TaW2Mo3Co7 (R3m)

TaW2Mo3Co7 was derived from NbW2Mo3Co7 (R3m; itself made from Mo6Co7 by substitution) by replacing Nb by Ta.

We optimised the atoms and lattice with plane-wave r2SCAN in VASP, keeping the symmetry. We then ran v2-sregTM (VASP) on the result. For comparison we relaxed it with PBEsol (VASP) and the machine-learned potential PET-OMat-S.

Computing times, on virtual CPUs of a shared Intel Xeon server
Method | k-points | One run
r2SCAN (VASP) | 8×8×8 | not given
r2SCAN (GPAW) | 8×8×8 | 2.3 h on 8 CPUs
PBEsol (VASP) | 8×8×8 | not given
v2-sregTM (VASP) | 8×8×8 | not given
PET-OMat-S | n/a | under 1 s on 1 CPU
PBEsol+DMFT (w2dynamics) | 8×8×8 | not given
One run is the wall time to compute the 13-atom cell from scratch, at fixed geometry with those k-points, plus any analysis of its bands, orbitals and charges, which differs between methods. DMFT's k-points and times are for primitive cells, which can have fewer atoms, and one run covers its bands and all the iterations of its loop.

r2SCAN tends to overstate a metal's moments. v2-sregTM is a simplified and regularised form of Tao and Mo's meta-GGA. The density of states is a broadened average over interpolated bands, and can be 20% or more from the value at the Fermi level itself. The spins were started parallel, and another order may lie lower.

Property | r2SCAN | PBEsol | PET-OMat-S | v2-sregTM
Formation energy (eV/atom) | 0.050 | −0.098 | −0.059 | n/a
Spin moment per atom (μB) | 0.79 | 0.12 | n/a | 0.21
Volume per atom (Å³) | 12.98 | 12.47 | 12.89 | n/a
Bulk modulus (GPa) | n/a | n/a | 230 | n/a
Density of states within 0.4 eV of E_F (states/eV per atom) | 1.06 | 1.16 | n/a | 1.19

It has no band gap in r2SCAN, and the states at the Fermi level are mainly Co d and Mo d. Dynamical mean-field theory (PBEsol+DMFT in w2dynamics; U = 7.3 eV and J = 0.88 eV on Co d; U = 3.2 eV and J = 0.53 eV on Mo d) describes the paramagnet at 600 K. Such results depend on U and J. The paramagnet is a Fermi liquid. It has a mass enhancement of 1.4 and no large unscreened d moment.

At 0 K, PET-OMat-S finds no imaginary vibration in a supercell of 52 atoms. In r2SCAN it is unstable against its elements.

Trigonal, R3m (No. 160, hexagonal axes), with a = 4.757 Å, c = 25.836 Å
Co 9b (0.3300, 0.1650, 0.2580), 9b (0.3345, 0.1672, 0.0756), 3a (0, 0, 0.9999)
Ta 3a (0, 0, 0.5493)
Mo 3a (0, 0, 0.8312), 3a (0, 0, 0.1657), 3a (0, 0, 0.3470)
W 3a (0, 0, 0.6559), 3a (0, 0, 0.4502)